Relaxed structures from a DFT study of interstitial As in MgF2 (P42/mnm)

They can include metastable forms and reference structures, such as a clean host or a free molecule. Learned potentials proposed many of the starting structures, and made any amorphous part.

A periodic cell (AsF128Mg64, atomic moments summing to 0.6 μB), relaxed in r2SCAN:
193
Lattice="-9.2388 -9.2388 0 9.2388 -9.2388 0 0 -9.2388 12.1788" pbc="T T T"
Mg 0.011 -13.867 0.015
F 1.398 -12.45 0.01
F 6.009 -12.446 0.027
F 3.207 -10.623 0.013
F 7.801 -10.627 0.023
Mg -4.602 -9.252 0.021
F -3.213 -7.833 0.004
F -1.372 -6.045 0.011
F 1.42 -3.269 0.005
F 1.41 -17.098 0.06
F 3.256 -15.267 0.062
Mg 4.631 -13.855 0.05
F -0.924 -17.562 1.511
Mg -2.318 -16.165 1.507
F -3.714 -14.768 1.495
F 0.918 -14.78 1.531
F -0.912 -12.965 1.522
F -5.532 -12.935 1.494
F 3.705 -12.949 1.545
Mg -2.306 -11.562 1.501
Mg -6.938 -11.538 1.497
Mg 2.305 -11.548 1.53
Mg 6.922 -11.541 1.533
F -8.347 -10.151 1.522
F -3.7 -10.156 1.523
F 0.903 -10.157 1.508
F 5.517 -10.145 1.519
F -5.519 -8.332 1.531
F -0.924 -8.345 1.513
F 3.706 -8.324 1.498
Mg -2.301 -6.933 1.53
Mg 2.306 -6.933 1.482
F -3.69 -5.524 1.549
F 0.915 -5.532 1.497
F -0.916 -3.709 1.496
Mg 2.318 -16.175 1.558
Mg -0.019 -18.454 3.029
F -3.229 -17.067 3.032
F -1.396 -15.272 3.03
Mg -4.627 -13.854 2.994
Mg 0.002 -13.877 3.041
F -3.225 -12.461 3.02
F 1.409 -12.496 3.033
F -7.845 -12.434 3.016
F 5.998 -12.447 3.033
F -1.406 -10.656 3.005
F -6.016 -10.614 3.002
F 7.829 -10.619 3.038
Mg -4.605 -9.237 3.045
Mg -0.004 -9.249 3.037
Mg 4.602 -9.228 3.019
F -3.236 -7.825 3.041
F 1.388 -7.843 2.965
F -1.381 -6.031 3.044
F 3.221 -6.014 2.997
Mg 0.011 -4.618 2.994
F 1.388 -17.069 3.054
F 3.227 -15.266 3.07
Mg 4.618 -13.86 3.059
F 3.208 -10.635 3.05
F 0.922 -19.328 4.528
Mg -2.321 -16.158 4.548
F -3.667 -14.707 4.525
F -5.524 -12.882 4.495
F 8.277 -12.926 4.462
Mg -2.296 -11.556 4.522
Mg -6.927 -11.481 4.514
Mg 6.907 -11.537 4.541
F 0.836 -10.266 4.511
F 5.535 -10.155 4.525
F -1.004 -8.402 4.529
Mg 2.287 -6.934 4.499
F 0.913 -5.471 4.532
F -0.93 -17.56 4.574
F 3.696 -17.59 4.567
Mg 2.306 -16.18 4.577
F 0.897 -14.788 4.574
F 5.545 -14.76 4.566
F -0.923 -12.98 4.551
F 3.703 -12.958 4.574
Mg 2.292 -11.572 4.557
F -3.704 -10.159 4.564
F 3.748 -8.324 4.553
Mg -2.307 -6.934 4.566
F 1.325 -8.01 5.702
F -5.889 -15.199 5.871
F 1.315 -21.527 5.975
Mg -4.6 -13.734 5.977
Mg 9.159 -13.727 5.971
F -1.38 -10.719 6.038
Mg 4.646 -9.319 6.043
F -1.394 -19.895 6.067
Mg 0.005 -18.493 6.074
F -3.236 -17.081 6.08
F 1.391 -17.086 6.092
F 5.985 -17.049 6.077
F 3.216 -15.268 6.088
F -1.446 -15.247 6.104
Mg -0.008 -13.867 6.083
Mg 4.62 -13.87 6.088
F 1.397 -12.483 6.092
F 6.015 -12.459 6.064
F -3.204 -12.448 6.095
F -5.99 -10.67 6.093
F 3.214 -10.662 6.075
Mg -0.037 -9.291 6.051
Mg -4.614 -9.24 6.088
F -1.368 -6.017 6.085
F -8.168 -14.23 7.39
F -0.97 -22.181 7.596
Mg -2.317 -20.806 7.605
Mg 2.269 -20.82 7.591
F -3.679 -19.44 7.6
F 0.909 -19.388 7.609
F -5.349 -17.673 7.615
F -0.913 -17.595 7.601
F 3.696 -17.586 7.606
Mg -2.285 -16.216 7.603
Mg 2.307 -16.177 7.605
Mg 6.951 -16.196 7.62
Mg -5.749 -15.855 7.645
F -3.916 -14.914 7.596
F 0.89 -14.79 7.603
F 5.527 -14.784 7.592
F -5.554 -13.035 7.616
F -0.922 -12.961 7.601
F 3.715 -12.955 7.608
Mg 2.307 -11.561 7.606
Mg -2.277 -11.516 7.588
F -3.705 -10.158 7.601
F 0.885 -10.179 7.61
F -1.17 -8.622 7.593
As -8.164 -16.155 8.071
Mg -0.031 -23.072 9.141
F -3.222 -21.705 9.142
F -1.396 -19.892 9.13
F 3.23 -19.918 9.109
Mg 0.002 -18.49 9.132
Mg 4.612 -18.494 9.123
F -3.223 -17.084 9.135
F 1.39 -17.085 9.119
F 5.987 -17.077 9.142
F -1.44 -15.251 9.1
F 3.216 -15.268 9.119
Mg -0.011 -13.867 9.122
Mg 4.63 -13.88 9.123
F 1.392 -12.483 9.114
F -3.191 -12.438 9.098
F 3.22 -10.668 9.143
F 1.375 -21.66 9.175
Mg -4.566 -18.58 9.175
F 7.689 -15.143 9.173
Mg -4.555 -13.72 9.25
F -1.42 -10.735 9.166
Mg -0.086 -9.378 9.165
F -5.712 -15.232 9.458
F -7.755 -17.539 9.575
F 5.519 -19.41 10.646
F -0.92 -17.57 10.638
F 3.694 -17.589 10.642
Mg 2.306 -16.177 10.636
F 0.898 -14.784 10.628
F 3.703 -12.956 10.635
F 0.954 -23.995 10.712
F -0.893 -22.184 10.678
F 3.738 -22.121 10.727
Mg -2.293 -20.814 10.658
Mg 2.301 -20.762 10.673
F -3.676 -19.424 10.691
F 0.911 -19.373 10.656
F -5.442 -17.583 10.68
F 8.277 -17.604 10.652
Mg -6.882 -16.197 10.744
Mg -2.302 -16.161 10.669
Mg 6.9 -16.169 10.659
F 5.488 -14.787 10.669
F -3.586 -14.661 10.718
F -0.926 -12.977 10.658
Mg -2.312 -11.567 10.694
Mg 2.29 -11.581 10.654
F 0.771 -10.342 10.727
F -1.4 -24.503 12.17
F -3.216 -21.714 12.17
F -6.032 -19.872 12.156
F -1.391 -19.889 12.168
Mg -0.009 -18.475 12.176
Mg 4.617 -18.485 12.167
Mg 9.227 -18.484 12.176
F 1.388 -17.079 12.151
F 6.003 -17.082 12.177
F 3.207 -15.258 12.152
Mg 0.003 -13.873 12.162
Mg 4.603 -13.855 12.16

A periodic cell (AsF128Mg64, charge +2, atomic moments summing to 0.6 μB), relaxed in r2SCAN:
193
Lattice="-9.2388 -9.2388 0 9.2388 -9.2388 0 0 -9.2388 12.1788" pbc="T T T"
F -1.308 -15.309 0.029
F 1.356 -7.833 0.007
F 6.005 -7.822 0
F 3.214 -6.032 0.017
Mg 4.605 -4.629 0.004
F 1.335 -3.19 0.022
F -1.413 -1.491 0.007
F -3.46 -7.69 0.188
F -1.005 -17.691 1.522
As 1.411 -16.449 1.521
Mg -2.345 -16.179 1.522
F -3.682 -14.743 1.521
F 0.967 -14.596 1.52
F -5.552 -12.965 1.522
F -0.926 -12.973 1.522
F 3.674 -12.97 1.521
Mg -6.949 -11.573 1.522
Mg -2.301 -11.582 1.522
Mg 6.891 -11.566 1.522
Mg 2.295 -11.516 1.521
F -3.661 -10.174 1.523
F 0.906 -10.137 1.522
F 5.529 -10.139 1.522
F -8.269 -10.003 1.522
F -5.582 -8.637 1.519
F -0.946 -8.378 1.523
F 3.683 -8.349 1.521
Mg -4.941 -6.888 1.523
Mg -2.115 -6.881 1.521
Mg 2.291 -6.938 1.521
F 0.86 -5.544 1.522
F -3.695 -5.44 1.52
F -0.985 -3.772 1.522
F -3.467 -7.69 2.847
F -3.233 -17.06 3.045
F -1.308 -15.31 3.015
Mg -4.632 -13.869 3.04
F -7.905 -12.428 3.022
F 1.373 -12.423 3.048
F -1.387 -10.677 3.046
F 7.827 -10.733 3.038
Mg 4.607 -9.233 3.045
F 1.359 -7.829 3.037
F 3.214 -6.031 3.026
Mg -0.111 -18.601 3.119
F 3.407 -15.308 3.066
Mg -0.06 -13.764 3.113
Mg 4.59 -13.682 3.136
F -3.235 -12.448 3.052
F 5.991 -12.41 3.062
F -6.032 -10.724 3.069
F 3.231 -10.667 3.05
Mg -4.608 -9.428 3.096
Mg -0.002 -9.256 3.051
F -1.418 -6.034 3.086
Mg -0.013 -4.613 3.056
F 1.302 -17.15 3.382
F 3.73 -17.595 4.535
F -3.681 -14.754 4.543
F 0.979 -14.728 4.528
F -1.012 -8.347 4.517
Mg 2.3 -6.927 4.546
F 0.871 -19.441 4.597
F -0.98 -17.635 4.588
Mg -2.315 -16.177 4.568
F 5.521 -14.711 4.572
F -5.559 -12.977 4.553
F -0.938 -12.962 4.618
F 8.295 -12.968 4.574
F 3.651 -12.935 4.634
Mg -6.967 -11.599 4.589
Mg -2.308 -11.561 4.588
Mg 2.279 -11.508 4.593
Mg 6.922 -11.545 4.608
F -3.661 -10.134 4.6
F 0.89 -10.125 4.569
F 5.538 -10.136 4.56
F 3.685 -8.34 4.554
Mg -2.35 -6.893 4.606
F 0.907 -5.514 4.558
Mg 2.392 -16.133 4.678
F 1.374 -21.707 6.107
F -1.396 -19.889 6.109
Mg -0.005 -18.477 6.122
Mg 4.606 -18.487 6.121
F -3.245 -17.059 6.083
F 1.403 -17.064 6.119
F 5.974 -17.051 6.084
F -6.01 -15.272 6.059
F -1.365 -15.287 6.067
F 7.83 -15.268 6.098
Mg -4.624 -13.863 6.066
Mg 0.013 -13.872 6.116
Mg 9.225 -13.867 6.093
F -3.244 -12.446 6.083
F 1.374 -12.445 6.094
F 5.996 -12.442 6.102
F -6.03 -10.644 6.068
F -1.398 -10.642 6.087
F 3.215 -10.631 6.096
Mg -0.033 -9.22 6.078
Mg 4.613 -9.234 6.077
F 1.359 -7.823 6.05
F 3.258 -15.256 6.157
Mg 4.619 -13.831 6.15
F -0.933 -22.209 7.613
Mg -2.315 -20.789 7.623
Mg 2.297 -20.777 7.608
F -3.708 -19.379 7.601
F 0.908 -19.37 7.633
F -5.549 -17.578 7.599
F -0.936 -17.567 7.623
F 3.688 -17.578 7.622
Mg -6.935 -16.177 7.554
Mg -2.319 -16.163 7.594
Mg 6.918 -16.164 7.629
F -8.32 -14.775 7.601
F 0.916 -14.775 7.621
F 5.543 -14.751 7.638
F -3.691 -14.748 7.583
F -0.933 -12.971 7.609
F -5.545 -12.942 7.578
F 3.69 -12.944 7.646
Mg -2.312 -11.548 7.599
Mg 2.297 -11.538 7.613
F -3.708 -10.14 7.62
F 0.911 -10.127 7.59
F -0.934 -8.325 7.601
Mg 2.299 -16.18 7.667
Mg 0.015 -23.111 9.107
F -3.245 -21.689 9.139
F 1.376 -21.684 9.128
F -1.4 -19.882 9.136
F 3.214 -19.87 9.125
Mg -4.632 -18.486 9.099
Mg -0.034 -18.462 9.145
Mg 4.612 -18.474 9.143
F -7.829 -17.062 9.104
F -3.264 -17.051 9.138
F 5.994 -17.061 9.138
F -5.976 -15.254 9.065
F -1.409 -15.268 9.127
Mg -0.015 -13.867 9.131
Mg -4.613 -13.83 9.072
F 1.373 -12.466 9.115
F -3.237 -12.441 9.121
F -1.392 -10.645 9.113
Mg 0 -9.233 9.102
F 1.358 -17.064 9.171
F 3.226 -15.274 9.163
F 7.872 -15.285 9.156
Mg 4.611 -13.864 9.157
F 3.21 -10.643 9.153
Mg -6.841 -16.13 10.546
F -0.938 -22.2 10.603
F 3.655 -22.172 10.588
Mg -2.31 -20.801 10.634
Mg 2.281 -20.748 10.629
F -3.661 -19.373 10.619
F 8.262 -17.63 10.636
Mg -2.351 -16.136 10.62
F -3.714 -14.709 10.649
Mg 2.273 -11.597 10.632
Mg -2.314 -11.543 10.614
F 0.873 -10.2 10.627
F 0.981 -23.967 10.694
F 0.889 -19.366 10.654
F 5.537 -19.375 10.661
F -5.506 -17.595 10.687
F -1.012 -17.588 10.704
F 3.686 -17.58 10.668
Mg 2.297 -16.169 10.677
Mg 6.921 -16.176 10.655
F 0.908 -14.752 10.665
F 5.556 -14.754 10.68
F -0.941 -12.965 10.651
F 3.678 -12.977 10.67
F -7.931 -17.15 11.841
Mg -0.061 -23.001 12.108
Mg 4.594 -22.923 12.086
Mg -4.604 -18.668 12.124
F -1.415 -15.273 12.137
Mg -0.109 -9.361 12.105
F -3.236 -21.686 12.171
F 1.374 -21.662 12.171
F 5.993 -21.648 12.159
F -6.029 -19.963 12.153
F -1.388 -19.919 12.177
F 3.232 -19.906 12.171
Mg -0.005 -18.498 12.172
Mg 4.608 -18.473 12.177
F -5.829 -15.309 12.156
Mg -0.012 -13.852 12.167

A periodic cell (AsF128Mg64, charge +4, atomic moments summing to 0.9 μB), relaxed in r2SCAN:
193
Lattice="-9.2388 -9.2388 0 9.2388 -9.2388 0 0 -9.2388 12.1788" pbc="T T T"
As 0 -16.168 0.001
F -1.579 -15.164 0
F 1.684 -12.602 0.004
F -3.223 -12.494 0
F -1.474 -10.67 0.003
F -6.015 -10.602 -0.001
F 3.183 -10.581 0.001
Mg -4.535 -9.27 0.001
Mg -0.028 -9.107 0.004
F -7.66 -7.932 0.001
F -3.13 -7.901 0.002
F 1.431 -7.856 0
F -6.013 -6.023 0.002
F -1.429 -6.001 0
Mg -4.563 -4.651 0.001
Mg 0.056 -1.876 0.008
F 0.754 -10.425 1.349
F -0.745 -3.418 1.333
F -0.814 -17.254 1.351
F 0.813 -15.086 1.356
F -3.833 -14.754 1.516
F -5.484 -12.903 1.546
F 3.847 -12.934 1.538
F -0.876 -12.835 1.504
Mg 6.773 -11.512 1.545
F -8.352 -10.257 1.51
F -3.753 -10.196 1.547
F 5.395 -10.159 1.535
F -5.404 -8.343 1.52
F -0.871 -8.328 1.546
F 3.753 -8.248 1.527
Mg -2.299 -6.941 1.542
Mg 2.305 -6.915 1.541
F -3.749 -5.61 1.528
F 0.875 -5.525 1.54
Mg -2.599 -16.161 1.625
Mg 2.599 -16.175 1.629
Mg -2.462 -11.597 1.61
Mg 2.465 -11.582 1.55
Mg -6.767 -11.497 1.611
F 1.476 -17.111 2.963
F -1.475 -15.226 2.958
F 1.445 -12.557 2.96
F -7.776 -12.45 3.03
F 6.105 -12.505 3.048
F -1.46 -10.643 3.033
F 7.799 -10.542 2.954
F 1.419 -7.926 3.003
F -1.413 -5.929 3.002
Mg 0.078 -18.517 3.055
F -3.213 -17.152 3.104
F 3.214 -15.183 3.106
Mg -4.672 -13.865 3.106
Mg 4.687 -13.864 3.086
Mg -0.075 -13.819 3.052
F -3.232 -12.52 3.11
F -6.002 -10.576 3.114
F 3.141 -10.594 3.052
Mg -0.024 -9.288 3.068
Mg -4.558 -9.23 3.107
Mg 4.553 -9.233 3.086
F -3.157 -7.86 3.052
F 3.165 -5.997 3.052
Mg 0.032 -4.572 3.067
F -0.847 -17.532 4.499
F 0.846 -14.806 4.5
F 3.749 -12.92 4.547
F 8.382 -12.878 4.546
F 5.492 -10.18 4.545
F 0.901 -19.418 4.57
F 3.733 -17.521 4.563
Mg -2.291 -16.173 4.602
Mg 2.293 -16.163 4.603
F -3.729 -14.812 4.564
F 5.536 -14.801 4.58
F -5.523 -12.929 4.598
F -0.901 -12.921 4.568
Mg 2.3 -11.581 4.566
Mg -6.917 -11.548 4.617
Mg -2.317 -11.547 4.616
Mg 6.943 -11.517 4.565
F -3.712 -10.166 4.6
F 0.865 -10.217 4.55
F -0.874 -8.308 4.558
F 3.704 -8.297 4.581
Mg -2.274 -6.917 4.567
Mg 2.278 -6.939 4.567
F 0.879 -5.547 4.558
F -1.418 -19.836 6.069
F 3.192 -19.849 6.12
Mg -0.002 -18.478 6.089
Mg 4.616 -18.466 6.098
F -3.174 -17.109 6.096
F 1.395 -17.098 6.088
F -6.064 -15.225 6.083
F -1.396 -15.239 6.088
F 3.175 -15.226 6.097
F 7.845 -15.236 6.09
Mg -9.235 -13.856 6.089
Mg -4.615 -13.866 6.099
Mg 0.001 -13.858 6.089
Mg 4.625 -13.869 6.08
F -7.819 -12.498 6.11
F -3.191 -12.483 6.118
F 1.417 -12.499 6.069
F 6.049 -12.486 6.057
F -1.415 -10.597 6.11
F 3.193 -10.613 6.059
Mg 0.001 -9.238 6.089
Mg 4.617 -9.23 6.08
F -3.172 -7.87 6.082
F 1.398 -7.857 6.09
F -0.9 -22.156 7.608
Mg -2.32 -20.787 7.561
Mg 2.298 -20.817 7.613
F 0.86 -19.456 7.631
F -3.715 -19.407 7.58
F -5.508 -17.523 7.615
F -0.878 -17.549 7.621
F 3.705 -17.534 7.598
Mg -6.946 -16.162 7.577
Mg -2.276 -16.156 7.612
Mg 2.276 -16.179 7.611
Mg 6.949 -16.172 7.575
F -3.702 -14.799 7.598
F 0.876 -14.788 7.62
F 5.508 -14.814 7.616
F -5.491 -12.916 7.633
F -0.864 -12.879 7.628
F 3.714 -12.93 7.578
Mg -2.298 -11.515 7.612
Mg 2.319 -11.549 7.562
F -3.748 -10.177 7.63
F 0.903 -10.175 7.61
F -8.391 -14.803 7.68
F -0.843 -8.289 7.678
Mg -0.076 -23.055 9.124
F -3.236 -21.759 9.065
F -1.461 -19.884 9.147
F 3.136 -19.829 9.13
Mg -4.564 -18.47 9.073
Mg -0.03 -18.524 9.111
Mg 4.555 -18.471 9.092
F 6.029 -17.153 9.073
F -3.164 -17.099 9.127
F -6.023 -15.183 9.075
F 3.159 -15.236 9.127
Mg -4.551 -13.862 9.092
Mg 4.56 -13.866 9.071
Mg 0.026 -13.808 9.111
F -3.139 -12.502 9.126
F 1.462 -12.453 9.145
F 3.232 -10.575 9.068
Mg 0.077 -9.278 9.126
F 1.442 -21.793 9.223
F 1.415 -17.167 9.177
F -7.762 -17.11 9.22
F -1.417 -15.171 9.175
F 7.765 -15.224 9.216
F -1.443 -10.54 9.218
F 3.845 -22.176 10.642
Mg -2.469 -20.838 10.567
Mg 2.468 -20.823 10.633
F -3.754 -19.433 10.632
F 5.394 -19.401 10.641
F -0.873 -17.571 10.637
F 3.752 -17.486 10.65
Mg -6.639 -16.174 10.554
Mg -2.303 -16.181 10.637
Mg 2.301 -16.155 10.636
Mg 6.642 -16.16 10.55
F 0.874 -14.768 10.632
F 3.755 -12.9 10.631
Mg -2.463 -11.515 10.628
Mg 2.464 -11.5 10.567
F -0.884 -22.076 10.669
F -5.405 -17.581 10.663
F -3.751 -14.848 10.652
F 5.406 -14.754 10.658
F 0.878 -10.261 10.674
F 0.814 -24.323 10.831
F 0.747 -19.678 10.845
F 8.429 -17.249 10.825
F -0.753 -12.673 10.827
Mg -0.054 -21.217 12.172
F 7.557 -19.733 12.175
Mg 4.565 -18.446 12.177
F 6.014 -17.074 12.176
F 3.132 -15.195 12.176
Mg 0.029 -13.989 12.174
Mg 4.537 -13.827 12.177
F -3.18 -12.515 12.177
F 1.474 -12.425 12.174

A periodic cell (AsF52Mg26, charge +5), relaxed in HSE06:
79
Lattice="9.2388 0 -3.0447 0 4.6194 -9.1341 4.6194 9.2388 0" pbc="T T T"
F 8.5 5.931 -10.966
F 9.966 7.908 -10.949
F 9.93 12.633 -10.818
F 8.415 10.25 -10.686
Mg 6.594 6.95 -10.581
Mg 11.532 11.513 -10.595
F 7.695 7.9 -9.269
F 6.096 5.834 -9.152
F 10.724 10.478 -9.176
F 12.394 12.552 -9.184
Mg 4.7 4.431 -9.117
Mg 9.373 4.535 -9.069
F 1.414 5.939 -9.142
F 3.159 7.836 -9.11
Mg 4.62 9.16 -9.109
Mg 9.151 9.266 -9.119
F 6.056 10.659 -9.104
Mg 4.711 12.065 -9.051
F 7.777 12.47 -9.146
F 3.808 5.449 -7.685
F 8.404 5.6 -7.73
Mg 6.939 6.914 -7.656
F 9.995 8.217 -7.669
F 3.932 10.439 -7.742
F 5.472 3.511 -7.57
Mg 11.501 6.991 -7.606
F 5.428 8.253 -7.618
F 8.372 10.165 -7.607
F 13.094 10.257 -7.565
Mg 11.589 11.483 -7.626
F 5.535 12.859 -7.559
Mg 2.663 6.893 -7.463
Mg 7.117 11.589 -7.496
Mg 9.095 4.702 -6.159
F 6.045 5.921 -6.203
F 1.489 5.999 -6.172
Mg 4.616 4.617 -6.094
F 10.694 5.922 -6.051
F 7.729 7.846 -6.109
F 12.364 7.996 -6.055
F 3.147 8.057 -6.072
Mg 9.163 9.151 -6.117
Mg 4.687 9.323 -6.074
F 10.704 10.416 -6.116
F 6.122 10.628 -6.079
F 7.741 3.236 -6.014
F 3.188 3.313 -5.984
Mg 6.569 2.34 -4.724
Mg 6.735 6.885 -4.691
F 8.319 5.619 -4.623
F 3.759 5.723 -4.618
Mg 11.558 6.956 -4.638
F 5.478 8.307 -4.584
F 8.424 10.221 -4.573
Mg 2.29 2.322 -4.532
F 0.826 3.635 -4.454
F 5.424 3.785 -4.503
F 9.917 8.03 -4.441
F 8.503 1.327 -4.28
F 9.969 3.303 -4.262
F 6.071 1.398 -3.077
Mg 4.53 4.802 -3.071
F 10.892 5.853 -3.071
Mg 9.145 6.424 -3.134
F 7.788 7.82 -3.083
Mg 4.7 9.206 -3.073
Mg 9.226 9.317 -3.08
As 9.233 2.309 -3.047
F 7.815 3.298 -3.042
F 3.136 3.397 -3.036
F 6.071 6.005 -3.042
F 12.198 7.997 -3.026
F 1.536 1.333 -2.92
Mg 2.635 2.285 -1.607
F 5.327 3.713 -1.573
F 3.904 0.903 -1.479
Mg 6.924 6.926 -1.527
F 5.435 8.227 -1.504
F 3.916 5.834 -1.375

A periodic cell (AsF52Mg26, charge +4, net moment 1 μB), relaxed in HSE06:
79
Lattice="9.2388 0 -3.0447 0 4.6194 -9.1341 4.6194 9.2388 0" pbc="T T T"
F 8.445 5.847 -10.844
F 10.031 7.992 -10.819
F 9.925 12.65 -10.809
F 8.412 10.26 -10.682
Mg 6.65 6.929 -10.603
Mg 11.524 11.523 -10.596
F 7.694 7.899 -9.238
Mg 9.2 9.202 -9.171
F 10.732 10.48 -9.177
F 12.376 12.566 -9.187
Mg 4.665 4.478 -9.123
Mg 9.325 4.594 -9.103
F 1.563 5.928 -9.14
F 6.073 5.862 -9.146
F 3.19 7.871 -9.111
Mg 4.641 9.16 -9.104
F 6.053 10.67 -9.101
F 7.767 12.48 -9.145
Mg 4.723 12.097 -9.037
F 3.806 5.484 -7.659
F 8.399 5.592 -7.681
F 10.022 8.207 -7.657
F 8.391 10.144 -7.656
F 3.931 10.445 -7.736
F 5.454 3.537 -7.598
Mg 6.939 6.913 -7.648
Mg 11.525 6.97 -7.604
F 5.449 8.278 -7.599
F 13.068 10.268 -7.576
Mg 11.565 11.505 -7.628
Mg 2.592 6.907 -7.498
Mg 7.13 11.565 -7.502
F 5.548 12.842 -7.532
F 6.023 5.947 -6.19
Mg 4.615 4.617 -6.094
Mg 9.144 4.643 -6.125
F 1.505 5.984 -6.137
F 7.717 7.867 -6.104
F 3.171 8.021 -6.072
F 12.357 7.995 -6.054
Mg 9.17 9.158 -6.133
Mg 4.68 9.316 -6.056
F 10.68 10.452 -6.115
F 6.134 10.606 -6.084
F 3.208 3.288 -5.997
F 7.725 3.252 -6.05
F 10.713 5.909 -6.046
Mg 6.638 2.327 -4.689
F 8.305 5.635 -4.651
Mg 6.721 6.909 -4.685
F 3.776 5.697 -4.59
Mg 11.566 6.948 -4.636
F 8.401 10.196 -4.591
Mg 2.291 2.323 -4.539
F 0.831 3.643 -4.505
F 5.424 3.75 -4.528
F 5.458 8.329 -4.533
F 8.44 1.244 -4.412
F 10.024 3.388 -4.39
F 9.919 8.026 -4.448
F 6.041 1.362 -3.076
Mg 4.565 4.756 -3.065
F 10.889 5.866 -3.068
Mg 9.132 6.388 -3.149
F 7.793 7.808 -3.086
Mg 9.207 9.316 -3.084
F 1.538 1.335 -2.95
As 9.235 2.309 -3.049
F 7.665 3.307 -3.047
F 3.158 3.371 -3.042
F 6.081 5.994 -3.044
F 12.201 7.986 -3.03
Mg 4.651 9.271 -3.019
Mg 2.579 2.306 -1.584
F 5.357 3.701 -1.557
F 3.874 0.914 -1.496
Mg 6.924 6.926 -1.527
F 5.438 8.215 -1.508
F 3.923 5.818 -1.383

A periodic cell (AsF52Mg26, charge +3), relaxed in HSE06:
79
Lattice="9.2388 0 -3.0447 0 4.6194 -9.1341 4.6194 9.2388 0" pbc="T T T"
F 10.356 8.331 -10.988
F 8.297 5.445 -10.685
Mg 6.894 6.762 -10.709
Mg 11.599 11.677 -10.733
F 10.166 12.97 -10.663
F 8.193 10.064 -10.587
Mg 4.621 4.616 -9.158
F 1.36 5.991 -9.231
Mg 4.342 9.278 -9.162
F 7.874 12.446 -9.166
F 12.487 12.423 -9.153
Mg 9.235 4.623 -9.143
F 5.955 6.034 -9.136
F 10.571 6.206 -9.134
F 7.89 7.586 -9.136
F 3.289 7.699 -9.137
As 10.107 8.827 -9.149
Mg 7.122 9.285 -9.14
F 10.755 10.53 -9.146
F 5.952 10.772 -9.133
Mg 2.32 6.69 -7.763
F 5.695 8.517 -7.781
F 5.588 3.714 -7.668
F 8.204 10.072 -7.715
F 12.933 10.17 -7.652
F 0.981 3.854 -7.623
F 8.314 5.442 -7.608
F 3.731 5.464 -7.557
Mg 6.917 6.762 -7.581
F 3.665 10.15 -7.592
Mg 6.984 11.761 -7.576
Mg 11.647 11.651 -7.541
F 10.362 8.359 -7.315
F 7.819 7.852 -6.172
F 3.335 3.207 -6.066
Mg 4.732 4.546 -6.081
Mg 9.267 4.599 -6.086
F 5.959 6.056 -6.093
F 2.691 8.191 -6.113
Mg 4.742 9.445 -6.106
F 10.572 10.722 -6.145
F 6.067 10.791 -6.134
F 7.888 3.217 -6.035
F 10.617 6.01 -6.048
Mg 9.152 9.325 -6.021
F 5.461 8.345 -4.688
Mg 6.93 2.297 -4.562
F 10.166 3.743 -4.561
F 0.993 3.803 -4.602
F 3.764 5.495 -4.624
F 8.28 5.552 -4.629
Mg 6.909 6.969 -4.608
Mg 11.502 6.973 -4.574
F 10.14 8.386 -4.573
F 12.886 10.119 -4.607
Mg 2.355 2.389 -4.542
F 5.61 3.743 -4.523
F 8.266 10.164 -4.544
Mg 2.386 6.749 -4.436
F 5.948 1.429 -3.07
F 1.359 1.455 -3.112
Mg 9.136 4.685 -3.141
F 3.296 7.766 -3.054
F 7.862 7.844 -3.117
F 12.52 7.802 -3.102
Mg 13.831 9.246 -3.111
Mg 4.6 9.262 -3.082
Mg 9.212 9.255 -3.052
F 3.308 3.23 -3.004
F 7.843 3.187 -2.986
Mg 4.681 4.651 -3.049
F 6.023 6.081 -3.041
F 10.595 6.069 -3.005
Mg 2.282 2.297 -1.587
F 3.655 5.511 -1.574
Mg 6.93 7.106 -1.609
F 5.54 8.407 -1.577
F 3.667 0.871 -1.526
F 5.738 3.883 -1.322

A periodic cell (AsF52Mg26, charge +2, net moment 1 μB), relaxed in HSE06:
79
Lattice="9.2388 0 -3.0447 0 4.6194 -9.1341 4.6194 9.2388 0" pbc="T T T"
As 10.604 6.65 -10.684
Mg 6.844 6.934 -10.685
F 10.151 8.484 -10.684
F 8.229 10.114 -10.686
Mg 11.472 11.466 -10.684
F 10.205 12.967 -10.714
F 8.134 5.383 -10.62
Mg 4.65 4.451 -9.205
F 3.412 7.78 -9.179
F 7.907 7.77 -9.206
Mg 4.597 9.415 -9.236
F 12.465 12.285 -9.169
F 7.88 12.359 -9.184
Mg 9.127 4.452 -9.097
Mg 9.132 9.349 -9.107
F 5.959 10.748 -9.132
F 10.544 10.67 -9.134
F 5.793 6.183 -8.986
F 10.486 5.963 -8.834
F 10.163 8.37 -7.681
F 5.615 3.717 -7.642
F 0.967 3.895 -7.641
F 3.654 5.238 -7.645
F 8.22 5.387 -7.619
Mg 7.132 6.949 -7.639
Mg 4.291 6.983 -7.63
F 5.566 8.415 -7.647
F 3.632 10.059 -7.637
F 8.22 10.1 -7.586
F 12.883 10.109 -7.574
Mg 11.536 11.506 -7.594
Mg 6.926 11.604 -7.632
F 5.779 6.192 -6.309
F 3.254 3.146 -6.093
F 7.871 3.152 -6.08
Mg 4.664 4.454 -6.076
Mg 9.256 4.57 -6.099
F 10.587 6.039 -6.114
F 3.397 7.787 -6.097
F 7.871 7.802 -6.103
Mg 9.248 9.244 -6.095
F 10.565 10.687 -6.093
F 5.943 10.76 -6.146
Mg 4.603 9.408 -6.04
F 8.195 5.502 -4.678
Mg 2.309 2.285 -4.589
Mg 6.93 2.279 -4.572
F 0.892 3.658 -4.566
F 5.625 3.758 -4.562
F 3.72 5.499 -4.649
Mg 11.48 6.914 -4.596
Mg 6.886 6.989 -4.593
F 5.559 8.421 -4.611
F 10.161 8.358 -4.586
F 8.277 10.101 -4.593
F 12.838 10.053 -4.576
F 10.189 3.756 -4.531
Mg 2.375 6.964 -4.517
F 1.396 1.422 -3.066
F 5.949 1.446 -3.051
F 3.275 3.211 -3.115
Mg 4.622 4.646 -3.093
Mg 9.094 4.714 -3.143
F 10.528 6.03 -3.082
F 5.973 6.073 -3.106
F 7.85 7.812 -3.067
Mg 13.699 9.112 -3.103
Mg 9.216 9.238 -3.081
F 7.905 3.142 -3.027
F 12.454 7.677 -3.046
F 3.244 7.82 -3.03
Mg 4.628 9.249 -3.037
Mg 2.39 2.353 -1.62
F 3.635 5.512 -1.605
Mg 6.89 6.945 -1.571
F 3.719 0.871 -1.506
F 5.571 3.81 -1.534
F 5.494 8.309 -1.537
F 1.261 1.355 -0.336
